Relaxed structures: V3W2Al

Films of V3W2Al were cut with (110) or (101) faces. Each has the bulk's composition, and bare surfaces. Indices refer to the conventional cell of the ordered crystal (P4/mmm). On the cubic axes of the simpler crystal in which Al and W aren't told apart, (110) is of the type {110} and (101) is of the type {310}. The in-plane lattice was held at the bulk's, and all atoms relaxed.

V3W2Al (P4/mmm), relaxed in r2SCAN+D3(BJ):
{"group": "P4/mmm", "cell": {"a": 3.108, "c": 8.808}, "sites": [["Al", "1d", 0.5, 0.5, 0.5], ["V", "1a", 0, 0, 0], ["V", "2g", 0, 0, 0.3317], ["W", "2h", 0.5, 0.5, 0.174]]}

The (110) surface of V3W2Al (P4/mmm), 8.8 Å film, relaxed in r2SCAN:
24
Lattice="8.8628 0 0 0 4.4169 0 0 0 19.5863" pbc="T T F"
Al 4.431 0 6.129
W 1.544 0 6.547
W 7.319 0 6.547
V 2.952 2.208 6.641
V 5.911 2.208 6.641
V 0 2.208 6.666
V 2.939 0 8.565
V 5.923 0 8.565
V 0 0 8.662
W 1.536 2.208 8.723
W 7.327 2.208 8.723
Al 4.431 2.208 8.836
Al 4.431 0 10.75
W 1.536 0 10.863
W 7.327 0 10.863
V 0 2.208 10.925
V 2.939 2.208 11.021
V 5.923 2.208 11.021
V 0 0 12.92
V 2.952 0 12.945
V 5.911 0 12.945
W 1.544 2.208 13.04
W 7.319 2.208 13.04
Al 4.431 2.208 13.457

The (110) surface of V3W2Al (P4/mmm), 8.8 Å film, relaxed in PBEsol:
24
Lattice="8.829 0 0 0 4.3899 0 0 0 19.5863" pbc="T T F"
Al 4.414 0 6.151
W 1.531 0 6.567
W 7.298 0 6.567
V 0 2.195 6.689
V 2.935 2.195 6.656
V 5.894 2.195 6.656
V 2.928 0 8.577
V 5.901 0 8.577
V 0 0 8.673
W 1.53 2.195 8.733
W 7.299 2.195 8.733
Al 4.414 2.195 8.827
Al 4.414 0 10.76
W 1.53 0 10.854
W 7.299 0 10.854
V 0 2.195 10.913
V 2.928 2.195 11.009
V 5.901 2.195 11.009
V 0 0 12.897
V 2.935 0 12.93
V 5.894 0 12.93
W 1.531 2.195 13.019
W 7.298 2.195 13.019
Al 4.414 2.195 13.436

The (110) surface of V3W2Al (P4/mmm), 8.8 Å film, relaxed in r2SCAN+D3(BJ):
24
Lattice="8.8091 0 0 0 4.3955 0 0 0 19.5863" pbc="T T F"
Al 4.405 0 6.112
W 1.536 0 6.541
W 7.273 0 6.541
V 2.946 2.198 6.641
V 5.863 2.198 6.641
V 0 2.198 6.661
V 2.93 0 8.568
V 5.879 0 8.568
V 0 0 8.665
W 1.53 2.198 8.723
W 7.279 2.198 8.723
Al 4.405 2.198 8.839
Al 4.405 0 10.747
W 1.53 0 10.863
W 7.279 0 10.863
V 0 2.198 10.921
V 2.93 2.198 11.018
V 5.879 2.198 11.018
V 0 0 12.925
V 2.946 0 12.945
V 5.863 0 12.945
W 1.536 2.198 13.045
W 7.273 2.198 13.045
Al 4.405 2.198 13.475

The (101) surface of V3W2Al (P4/mmm), 11.7 Å film, relaxed in r2SCAN:
24
Lattice="9.397 0 0 0 3.1232 0 0 0 23.7187" pbc="T T F"
V 5.815 0 6.627
W 0.886 1.562 6.693
Al 3.753 1.562 7.252
V 8.408 0 7.502
V 1.793 0 8.326
W 6.445 1.562 8.435
V 4.539 0 9.38
W 9.309 1.562 9.456
V 7.331 0 10.432
Al 2.636 1.562 10.388
V 0.704 0 11.336
W 5.352 1.562 11.327
V 3.516 0 12.383
W 8.265 1.562 12.392
V 6.286 0 13.286
Al 1.583 1.562 13.331
V 9.078 0 14.338
W 4.308 1.562 14.263
W 7.172 1.562 15.284
V 2.427 0 15.393
V 5.209 0 16.216
Al 0.467 1.562 16.467
W 3.333 1.562 17.026
V 7.802 0 17.091

The (101) surface of V3W2Al (P4/mmm), 11.7 Å film, relaxed in PBEsol:
24
Lattice="9.3587 0 0 0 3.1041 0 0 0 23.7187" pbc="T T F"
V 5.801 0 6.673
W 0.888 1.552 6.725
Al 3.736 1.552 7.259
V 8.372 0 7.534
V 1.791 0 8.348
W 6.418 1.552 8.466
V 4.51 0 9.393
W 9.268 1.552 9.463
V 7.293 0 10.442
Al 2.621 1.552 10.405
V 0.686 0 11.338
W 5.329 1.552 11.335
V 3.517 0 12.381
W 8.232 1.552 12.383
V 6.269 0 13.277
Al 1.582 1.552 13.314
V 9.052 0 14.326
W 4.294 1.552 14.255
W 7.143 1.552 15.253
V 2.411 0 15.37
V 5.189 0 16.185
Al 0.467 1.552 16.46
V 7.76 0 17.046
W 3.315 1.552 16.994

The (101) surface of V3W2Al (P4/mmm), 11.7 Å film, relaxed in r2SCAN+D3(BJ):
24
Lattice="9.3413 0 0 0 3.1081 0 0 0 23.7187" pbc="T T F"
V 5.797 0 6.621
W 0.89 1.554 6.697
Al 3.738 1.554 7.25
V 8.362 0 7.509
V 1.796 0 8.339
W 6.407 1.554 8.441
V 4.506 0 9.381
W 9.26 1.554 9.463
V 7.289 0 10.435
Al 2.621 1.554 10.394
V 0.706 0 11.342
W 5.319 1.554 11.327
V 3.489 0 12.377
W 8.218 1.554 12.391
V 6.247 0 13.284
Al 1.574 1.554 13.325
V 9.031 0 14.337
W 4.276 1.554 14.256
W 7.129 1.554 15.278
V 2.399 0 15.38
V 5.174 0 16.21
Al 0.456 1.554 16.469
W 3.305 1.554 17.021
V 7.739 0 17.097
